Computed properties of TiCo4Al3 (P4/mmm)

This crystal was derived from TiRu4Al3 (I4/mmm) by rearranging the Al and Ti atoms into a pattern of space group P4/mmm, then replacing Ru by Co.

Method
The geometry is from r2SCAN (VASP, 500 eV cutoff) under symmetry constraints. Values from PBEsol (VASP) and the machine-learned potential PET-OMat-S follow a separate relaxation.

Computing times, on virtual CPUs of a shared Intel Xeon server
Method | k-points | One run
r2SCAN (VASP) | 7×7×13 | not given
r2SCAN (GPAW) | 7×7×13 | 3.3 min on 6 CPUs
PBEsol (VASP) | 7×7×13 | not given
mBEEF (VASP) | 7×7×13 | not given
PET-OMat-S | n/a | under 1 s on 1 CPU
One run is the wall time to compute the 8-atom cell from scratch, at fixed geometry with those k-points, plus any analysis of its bands, orbitals and charges, which differs between methods.

The properties listed below are for a state with no moment on Co. The density of states is a broadened average over interpolated bands, and can be 20% or more from the value at the Fermi level itself.

Structure
data_TiCo4Al3
_symmetry_space_group_name_H-M 'P4/mmm'
_symmetry_Int_Tables_number 123
_cell_length_a 5.651
_cell_length_b 5.651
_cell_length_c 2.922
_cell_angle_alpha 90
_cell_angle_beta 90
_cell_angle_gamma 90
loop_
_atom_site_label
_atom_site_fract_x
_atom_site_fract_y
_atom_site_fract_z
Al1 0.5 0.5 0
Al2 0 0.5 0
Ti1 0 0 0
Co1 0.2501 0.2501 0.5

Stability
At 0 K, PET-OMat-S finds no imaginary vibration in a supercell of 16 atoms.

Properties
Formation energy (eV/atom): r2SCAN gives −0.531, PBEsol gives −0.614, PET-OMat-S gives −0.586
Volume per atom (Å³): r2SCAN gives 11.66, PBEsol gives 11.60, PET-OMat-S gives 12.00
Bulk modulus (GPa): PET-OMat-S gives 174
Density of states at E_F (states/eV per atom): r2SCAN gives 0.59, PBEsol gives 0.60

It has no band gap in r2SCAN, and the states at the Fermi level are mainly Co d. RPA@r2SCAN in the program VASP has no result, as it didn't converge within the allowed steps.